Tetragonal Sr2CaMg3 from first principles

The starting structure is a calculated one from the Alexandria database (agm003439358).

Structure relaxed by r2SCAN in our DFT code. Also run on that structure: the hybrid HSE06 (our DFT code). Relaxed separately: PBEsol (our DFT code) and the machine-learned potential MACE-MPA-0.

Computing times, on virtual CPUs of a shared AMD EPYC server
Method | k-points | One run
r2SCAN (our DFT code) | 9×9×3 | 42 s on 1 CPU
r2SCAN (VASP) | 9×9×3 | not given
PBEsol (our DFT code) | 9×9×3 | 29 s on 1 CPU
TASK (VASP) | 9×9×3 | not given
r2SCAN+rVV10 (our DFT code) | 9×9×3 | 30 s on 1 CPU
HSE06 (our DFT code) | 9×9×3 | 1.6 min on 6 CPUs
HSEsol (our DFT code) | 9×9×3 | 1.7 min on 6 CPUs
MACE-MPA-0 | n/a | under 1 s on 1 CPU
One run is the wall time to compute the 6-atom cell from scratch, at fixed geometry with those k-points, plus any analysis of its bands, orbitals and charges, which differs between methods.

HSE06 tends to make a metal's bands too wide and its moments too large, so a GGA is often nearer to measurement. The density of states is a broadened average over interpolated bands, and can be 20% or more from the value at the Fermi level itself.

data_Sr2CaMg3
_symmetry_space_group_name_H-M 'P4/mmm'
_symmetry_Int_Tables_number 123
_cell_length_a 4.116
_cell_length_b 4.116
_cell_length_c 12.424
_cell_angle_alpha 90
_cell_angle_beta 90
_cell_angle_gamma 90
loop_
_atom_site_label
_atom_site_fract_x
_atom_site_fract_y
_atom_site_fract_z
Mg1 0.5 0.5 0.5
Mg2 0.5 0.5 0.1495
Ca1 0 0 0
Sr1 0 0 0.3278

Property | r2SCAN | HSE06 | PBEsol | MACE-MPA-0
Formation energy (eV/atom) | −0.059 | n/a | −0.070 | −0.060
Volume per atom (Å³) | 35.07 | n/a | 33.55 | 34.73
Bulk modulus (GPa) | n/a | n/a | 22 | 21
Density of states at E_F (states/eV per atom) | 0.85 | 0.75 | 0.87 | n/a
Highest phonon at Γ (cm⁻¹) | n/a | n/a | 190 | 177

It has no band gap in r2SCAN. It has none in HSE06 or HSEsol either.

At 0 K, PBEsol finds no imaginary vibration at the zone centre.